Computed properties of TaIrCo (P63/mmc)

The starting structure is a calculated one from the Open Quantum Materials Database.

How was it computed?
Our DFT code relaxed the cell in r2SCAN, with our DFT code's soft PAW datasets, plane waves to 500 eV, Gaussian smearing of 0.1 eV. A copy was also relaxed with PBEsol (our DFT code), the machine-learned potential MACE-MPA-0 and the hybrid HSE06 (our DFT code).

Computing times, on virtual CPUs of a shared AMD EPYC server
Method | k-points | One run
r2SCAN (our DFT code) | 10×10×7 | 39 s on 1 CPU
r2SCAN (GPAW) | 10×10×7 | not given
PBEsol (our DFT code) | 10×10×7 | 27 s on 1 CPU
r2SCAN+rVV10 (our DFT code) | 10×10×7 | 75 s on 1 CPU
HSE06 (our DFT code) | 10×10×7 | 28 s on 8 CPUs
HISS (our DFT code) | 10×10×7 | 44 s on 8 CPUs
MACE-MPA-0 | n/a | under 1 s on 1 CPU
One run is the wall time to compute the 6-atom cell from scratch, at fixed geometry with those k-points, plus any analysis of its bands, orbitals and charges, which differs between methods.

The properties listed below are for a state with no moment on Co. HSE06 tends to make a metal's bands too wide and its moments too large, so a GGA is often nearer to measurement. The density of states is a broadened average over interpolated bands, and can be 20% or more from the value at the Fermi level itself.

Where are the atoms?
Hexagonal, P63/mmc (No. 194), with a = 4.232 Å, c = 5.330 Å
Co 2d (2/3, 1/3, 1/4)
Ta 2c (1/3, 2/3, 1/4)
Ir 2a (0, 0, 0)

What does the calculation predict?
Property | r2SCAN | PBEsol | MACE-MPA-0 | HSE06
Formation energy (eV/atom) | −0.424 | −0.483 | −0.486 | −0.352
Bulk modulus (GPa) | n/a | 303 | 320 | 313
Density of states within 0.4 eV of E_F (states/eV per atom) | 0.64 | 0.66 | n/a | 0.50
Shear modulus (GPa) | n/a | 134 | 133 | 151

What is known of its stability?
At 0 K, PBEsol finds no imaginary vibration at the zone centre.